Tetragonal Sc3Pd2Zn from first principles

The starting structure is a calculated one from the Open Quantum Materials Database.

How was it computed?
We optimised the atoms and lattice with plane-wave r2SCAN in our DFT code, keeping the symmetry. For comparison we relaxed it with the hybrid HSE06 (our DFT code), PBEsol (our DFT code) and the machine-learned potential PET-OMat-S.

Computing times, on virtual CPUs of a shared AMD EPYC server
Method | k-points | One run
r2SCAN (our DFT code) | 12×12×4 | 55 s on 1 CPU
PBEsol (our DFT code) | 12×12×4 | 23 s on 1 CPU
TM (VASP) | 12×12×4 | not given
r2SCAN (our DFT code, second run) | 12×12×4 | 64 s on 1 CPU
HISS (our DFT code) | 10×10×3 | 36 s on 4 CPUs
HSE06 (our DFT code) | 10×10×3 | 48 s on 4 CPUs
PET-OMat-S | n/a | under 1 s on 1 CPU
PBEsol+DMFT (w2dynamics) | 12×12×4 | not given
One run is the wall time to compute the 6-atom cell from scratch, at fixed geometry with those k-points, plus any analysis of its bands, orbitals and charges, which differs between methods. DMFT's k-points and times are for primitive cells, which can have fewer atoms, and one run covers its bands and all the iterations of its loop.

HSE06 tends to make a metal's bands too wide and its moments too large, so a GGA is often nearer to measurement. The density of states is a broadened average over interpolated bands, and can be 20% or more from the value at the Fermi level itself.

What does the calculation predict?
Property | Method and value
Formation energy (eV/atom) | r2SCAN gives −0.770, HSE06 gives −0.843, PBEsol gives −0.734, PET-OMat-S gives −0.735
Volume per atom (Å³) | r2SCAN gives 18.04, HSE06 gives 18.30, PBEsol gives 17.58, PET-OMat-S gives 18.42
Bulk modulus (GPa) | HSE06 gives 99, PBEsol gives 107, PET-OMat-S gives 95
Density of states at E_F (states/eV per atom) | r2SCAN gives 0.56, HSE06 gives 0.43, PBEsol gives 0.64
Shear modulus (GPa) | HSE06 gives 45, PET-OMat-S gives 39
Debye temperature from elasticity (K) | HSE06 gives 337, PET-OMat-S gives 315
Highest phonon at Γ (cm⁻¹) | r2SCAN gives 257, HSE06 gives 272, PBEsol gives 257, PET-OMat-S gives 243

It has no band gap in r2SCAN. It has none in HISS or HSE06 either. Dynamical mean-field theory (PBEsol+DMFT in w2dynamics; U = 5.1 eV and J = 0.7 eV on Pd d) describes the paramagnet at 600 K. Such results depend on U and J. The paramagnet is a Fermi liquid. It has a mass enhancement of 1.0 and no large unscreened d moment.

What is known of its stability?
At 0 K, r2SCAN finds no imaginary vibration at the zone centre.

Where are the atoms?
data_Sc3Pd2Zn
_symmetry_space_group_name_H-M 'P4/mmm'
_symmetry_Int_Tables_number 123
_cell_length_a 3.328
_cell_length_b 3.328
_cell_length_c 9.772
_cell_angle_alpha 90
_cell_angle_beta 90
_cell_angle_gamma 90
loop_
_atom_site_label
_atom_site_fract_x
_atom_site_fract_y
_atom_site_fract_z
Sc1 0 0 0
Sc2 0 0 0.3299
Zn1 0.5 0.5 0.5
Pd1 0.5 0.5 0.1653